CrCoNi3 (Cm)

This crystal was built from CrCo4 (I4/m) by replacing 75% of the Co by Ni in an ordered pattern.

The geometry is from r2SCAN (our DFT code, 500 eV cutoff) under symmetry constraints. Values from the hybrid HSE12s (our DFT code) and PBEsol (our DFT code) follow a separate relaxation.

Computing times, on virtual CPUs of a shared AMD EPYC server
Method | k-points | One run
r2SCAN (our DFT code) | 12×12×12 | 4.9 min on 2 CPUs
PBEsol (our DFT code) | 12×12×12 | 4.2 min on 1 CPU
mBEEF (VASP) | 12×12×12 | not given
HSE12s (our DFT code) | 10×10×10 | 3.3 min on 16 CPUs
PBEsol+DMFT (w2dynamics) | 12×12×12 | not given
One run is the wall time to compute the 5-atom cell from scratch, at fixed geometry with those k-points, plus any analysis of its bands, orbitals and charges, which differs between methods. DMFT's k-points and times are for primitive cells, which can have fewer atoms, and one run covers its bands and all the iterations of its loop.

r2SCAN tends to overstate a metal's moments. HSE12s tends to make a metal's bands too wide and its moments too large, so a GGA is often nearer to measurement. HSE12s is a refit of the screened hybrid HSE06, with more exact exchange of half the range. Bulk CrCoNi3 was computed with parallel spins. At its relaxed geometry under PBEsol, one antiparallel start ends about 15 meV per magnetic atom higher, and no other order was tried. That test may not hold for r2SCAN, which finds much larger moments.

Property | Method and value
Formation energy (eV/atom) | r2SCAN gives 0.107, PBEsol gives 0.006
Spin moment per atom (μB) | r2SCAN gives 1.05, HSE12s gives 1.88, PBEsol gives 0.26
Volume per atom (Å³) | r2SCAN gives 10.94, PBEsol gives 10.41
Bulk modulus (GPa) | PBEsol gives 241

It has no band gap in r2SCAN, and the states at the Fermi level are mainly Ni d and Cr d. It has none in HSE12s either. Dynamical mean-field theory (PBEsol+DMFT in w2dynamics; U = 7.3 eV and J = 0.88 eV on Co d; U = 4.5 eV and J = 0.7 eV on Cr d; U = 8.5 eV and J = 0.93 eV on Ni d) describes the paramagnet at 600 K. Such results depend on U and J. The paramagnet is a metal whose quasiparticles are damped, so its mass enhancement is rough. It has a mass enhancement of 2.1 and unscreened d moments of up to 1.3 μB.

At 0 K, r2SCAN finds no imaginary vibration at the zone centre. In r2SCAN it is unstable against its elements.

The crystal is monoclinic (Cm). Its primitive cell in JSON:
{"lattice_angstrom": [[-2.7355, 2.7758, 1.7786], [2.7355, -2.7758, 1.7786], [2.7701, 2.8104, -1.7786]], "species": ["Cr", "Ni", "Ni", "Ni", "Co"], "fractional": [[0.9966, 0.9961, 0.9927], [0.1998, 0.4024, 0.6022], [0.7979, 0.5968, 0.3947], [0.5995, 0.1961, 0.7956], [0.4062, 0.8086, 0.2148]]}